Relaxed structures: Cu3AsSe4

In Cu3AsSe4, one Cu atom in 12 (site 1 of 2) was replaced by Be, Sc or Rh. All runs used one cell of 32 atoms, in which the atoms and the lattice relaxed.

Be substituting for Cu (site 1 of 2) in Cu3AsSe4 (I-42m), 1 in 12, relaxed in r2SCAN (VASP):
{"group": "I-4m2", "cell": {"a": 7.849, "c": 22.156}, "sites": [["As", "4e", 0, 0, 0.2534], ["As", "4f", 0, 0.5, 0.501], ["Be", "2a", 0, 0, 0], ["Cu", "2b", 0, 0, 0.5], ["Cu", "2c", 0, 0.5, 0.25], ["Cu", "2d", 0, 0.5, 0.75], ["Cu", "16j", 0.2456, 0.2473, 0.8753], ["Se", "8i", 0, 0.226, 0.0625], ["Se", "8i", 0, 0.2479, 0.5654], ["Se", "8i", 0, 0.2521, 0.8123], ["Se", "8i", 0, 0.2601, 0.3167]]}

Be substituting for Cu (site 1 of 2) in Cu3AsSe4 (I-42m), 1 in 12, relaxed in PBEsol (VASP):
{"group": "I-4m2", "cell": {"a": 7.814, "c": 21.947}, "sites": [["As", "4e", 0, 0, 0.2536], ["As", "4f", 0, 0.5, 0.5005], ["Be", "2a", 0, 0, 0], ["Cu", "2b", 0, 0, 0.5], ["Cu", "2c", 0, 0.5, 0.25], ["Cu", "2d", 0, 0.5, 0.75], ["Cu", "16j", 0.2457, 0.2474, 0.8755], ["Se", "8i", 0, 0.2246, 0.0628], ["Se", "8i", 0, 0.2448, 0.5659], ["Se", "8i", 0, 0.255, 0.8131], ["Se", "8i", 0, 0.2634, 0.3174]]}

Sc substituting for Cu (site 1 of 2) in Cu3AsSe4 (I-42m), 1 in 12, relaxed in r2SCAN (VASP):
{"group": "I-4m2", "cell": {"a": 7.975, "c": 22.285}, "sites": [["As", "4e", 0, 0, 0.2493], ["As", "4f", 0, 0.5, 0.5029], ["Cu", "2b", 0, 0, 0.5], ["Cu", "2c", 0, 0.5, 0.25], ["Cu", "2d", 0, 0.5, 0.75], ["Cu", "16j", 0.2414, 0.2496, 0.6282], ["Sc", "2a", 0, 0, 0], ["Se", "8i", 0, 0.24, 0.566], ["Se", "8i", 0, 0.2526, 0.3125], ["Se", "8i", 0, 0.2554, 0.071], ["Se", "8i", 0, 0.2562, 0.8135]]}

Sc substituting for Cu (site 1 of 2) in Cu3AsSe4 (I-42m), 1 in 12, relaxed in PBEsol (VASP):
{"group": "I-4m2", "cell": {"a": 7.93, "c": 22.061}, "sites": [["As", "4e", 0, 0, 0.2488], ["As", "4f", 0, 0.5, 0.5026], ["Cu", "2b", 0, 0, 0.5], ["Cu", "2c", 0, 0.5, 0.25], ["Cu", "2d", 0, 0.5, 0.75], ["Cu", "16j", 0.2419, 0.249, 0.628], ["Sc", "2a", 0, 0, 0], ["Se", "8i", 0, 0.2369, 0.5663], ["Se", "8i", 0, 0.2548, 0.0716], ["Se", "8i", 0, 0.2551, 0.313], ["Se", "8i", 0, 0.2601, 0.8144]]}

Rh substituting for Cu (site 1 of 2) in Cu3AsSe4 (I-42m), 1 in 12, relaxed in r2SCAN (VASP):
{"group": "I-4m2", "cell": {"a": 7.944, "c": 21.932}, "sites": [["As", "4e", 0, 0, 0.2517], ["As", "4f", 0, 0.5, 0.0011], ["Cu", "2b", 0, 0, 0.5], ["Cu", "2c", 0, 0.5, 0.25], ["Cu", "2d", 0, 0.5, 0.75], ["Cu", "16j", 0.2479, 0.2494, 0.8745], ["Rh", "2a", 0, 0, 0], ["Se", "8i", 0, 0.236, 0.0652], ["Se", "8i", 0, 0.2496, 0.5641], ["Se", "8i", 0, 0.2528, 0.8134], ["Se", "8i", 0, 0.2583, 0.3161]]}

Rh substituting for Cu (site 1 of 2) in Cu3AsSe4 (I-42m), 1 in 12, relaxed in PBEsol (VASP):
{"group": "I-4m2", "cell": {"a": 7.889, "c": 21.821}, "sites": [["As", "4e", 0, 0, 0.2516], ["As", "4f", 0, 0.5, 0.0019], ["Cu", "2b", 0, 0, 0.5], ["Cu", "2c", 0, 0.5, 0.25], ["Cu", "2d", 0, 0.5, 0.75], ["Cu", "16j", 0.2483, 0.2507, 0.8745], ["Rh", "2a", 0, 0, 0], ["Se", "8i", 0, 0.234, 0.0662], ["Se", "8i", 0, 0.2466, 0.5643], ["Se", "8i", 0, 0.2561, 0.814], ["Se", "8i", 0, 0.2611, 0.3165]]}
